MgGd4Co (F-43m)

The starting structure is that of MgEr4Co (F-43m), with Er replaced by Gd.

Method
VASP relaxed the atoms and the lattice in PBE+U, with PBE PAW potentials (Mg, Co, Gd), a 520 eV cutoff, Gaussian smearing of 0.1 eV, U = 6 eV on Gd f and 4×4×4 k-points along the computed cell's own vectors. The spins are collinear and spin–orbit coupling is left out, so no moment has an orbital part. An atom's moment is the part within a sphere round it, so the atoms' moments needn't add up to the cell's. In a test, such moments on V to Ni lay typically 0.2 to 0.4 μB from measured ordered moments.

Computing times, on virtual CPUs of a shared server
Method | k-points | Work | Runs | Total CPU time
PBE+U (VASP) | 4×4×4 | 1 cell of 24 atoms, relaxed | 3 | 82 h
A total includes any relaxation, mostly from another method's geometry, and further runs for band edges, spin states, other properties or references, whose cells and meshes can differ.

The PBE+U formation energy is against the pure elements, each relaxed by the same method, and has no fitted corrections. In a test on known compounds, such values lay typically 0.05 eV per atom from measured enthalpies, and over 0.18 in one case of ten. It doesn't show whether the crystal is stable against other compounds.

Structure
The crystal is cubic (F-43m). Its 24-atom cell in fractional coordinates:
a, b, c = 9.742, 9.742, 9.742 Å; α, β, γ = 60°, 60°, 60°
Mg 0.5132 0.8289 0.8289
Mg 0.8289 0.5132 0.8289
Mg 0.8289 0.8289 0.5132
Mg 0.8289 0.8289 0.8289
Co 0.8318 0.3894 0.3894
Co 0.3894 0.8318 0.3894
Co 0.3894 0.3894 0.8318
Co 0.3894 0.3894 0.3894
Gd 0.2199 0.5934 0.5934
Gd 0.5934 0.2199 0.5934
Gd 0.5934 0.5934 0.2199
Gd 0.5934 0.5934 0.5934
Gd 0.0621 0.4379 0.4379
Gd 0.4379 0.0621 0.0621
Gd 0.0621 0.4379 0.0621
Gd 0.4379 0.0621 0.4379
Gd 0.0621 0.0621 0.4379
Gd 0.4379 0.4379 0.0621
Gd 0.1878 0.8122 0.8122
Gd 0.8122 0.1878 0.1878
Gd 0.1878 0.8122 0.1878
Gd 0.8122 0.1878 0.8122
Gd 0.1878 0.1878 0.8122
Gd 0.8122 0.8122 0.1878

Spin moments in μB, in the same order of atoms:
PBE+U: 0.00 0.00 0.00 0.00 −0.62 −0.62 −0.62 −0.62 7.08 7.08 7.08 7.08 7.03 7.03 7.03 7.03 7.03 7.03 7.08 7.08 7.08 7.08 7.08 7.08

Results
Net spin moment of the 24-atom cell: PBE+U gives 120.27 μB
Formation energy: PBE+U gives −0.109 eV/atom
Volume: PBE+U gives 27.24 Å³ per atom

In PBE+U the state given has antiparallel spins that don't cancel, and no gap or one of under 0.1 eV. Its spins started with sizes of 2.5 μB on Co and 7 μB on Gd. The crystal was first relaxed from a start with the spin of Gd opposed to those of the 3d metals, and one other pattern of signs was then tried at that geometry. That ended with much the same moments as the first. An order that wasn't tried may lie lower. The relaxation kept the symmetry of the atoms and their starting spins. Any distortions of under 0.02 Å were then averaged out.